Crystal record: Cr2TiNbHf2N6 (C2)

Cr2TiNbHf2N6 was modelled from CrTiHfN3 (Imm2; itself made from TiN by substitution) by replacing 50% of the Ti by Nb in an ordered pattern.

Method
Structure relaxed by r2SCAN in our DFT code. Relaxed separately: PBEsol (our DFT code) and the machine-learned potential PET-OMat-S.

Computing times, on virtual CPUs of a shared AMD EPYC server
Method | k-points | One run
r2SCAN (our DFT code) | 7×7×6 | 2.6 min on 2 CPUs
PBEsol (our DFT code) | 7×7×6 | 3.1 min on 1 CPU
LAK (VASP) | 7×7×6 | not given
HSE06 (our DFT code) | 7×7×6 | 2.3 min on 12 CPUs
PET-OMat-S | n/a | under 1 s on 1 CPU
PBEsol+DMFT (w2dynamics) | 8×8×6 | not given
One run is the wall time to compute the 12-atom cell from scratch, at fixed geometry with those k-points, plus any analysis of its bands, orbitals and charges, which differs between methods. DMFT's k-points and times are for primitive cells, which can have fewer atoms, and one run covers its bands and all the iterations of its loop.

A machine-learned potential finds that this structure, once disturbed, distorts and gains at least 6 meV per atom. r2SCAN tends to overstate a metal's moments. Bulk Cr2TiNbHf2N6 was computed with parallel spins. At its relaxed geometry under PBEsol, the lower of two antiparallel starts ends within 15 meV per magnetic atom, so the true order is left open. That test may not hold for r2SCAN, which finds much larger moments.

Structure
The crystal is monoclinic, C2 (No. 5), with a = 5.369 Å, b = 9.226 Å, c = 5.364 Å, β = 109.9°. Its sites are N 4c (0.243, 0.167, 0.246), 4c (0.246, 0.507, 0.247), 4c (0.243, 0.327, 0.755); Nb 2b (0, 0.826, 1/2); Ti 2a (0, 0.324, 0); Cr 2a (0, 0.669, 0), 2b (0, 0.171, 1/2); Hf 2a (0, 0.003, 0), 2b (0, 0.505, 1/2).

Properties
Property | Method and value
Formation energy (eV/atom) | r2SCAN gives −1.385, PBEsol gives −1.294, PET-OMat-S gives −1.187
Spin moment per atom (μB) | r2SCAN gives 0.38, PBEsol gives 0.33
Volume per atom (Å³) | r2SCAN gives 10.41, PBEsol gives 10.06, PET-OMat-S gives 10.42
Bulk modulus (GPa) | PBEsol gives 268

It has no band gap in r2SCAN. Dynamical mean-field theory (PBEsol+DMFT in w2dynamics; U = 5.7 eV and J = 0.7 eV on Cr d; U = 3.1 eV and J = 0.48 eV on Nb d; U = 4.6 eV and J = 0.57 eV on Ti d; a static U of 6 eV on N p) describes the paramagnet at 600 K. Such results depend on U and J, and some true Mott insulators stay metals. The paramagnet is a bad metal, in which d electrons of Cr scatter too strongly to form quasiparticles, so it has no mass enhancement. It has unscreened d moments of up to 2.3 μB.

Stability
At 0 K, r2SCAN finds no imaginary vibration at the zone centre, though PET-OMat-S finds it unstable, with imaginary vibration at the zone centre (down to 56i cm⁻¹).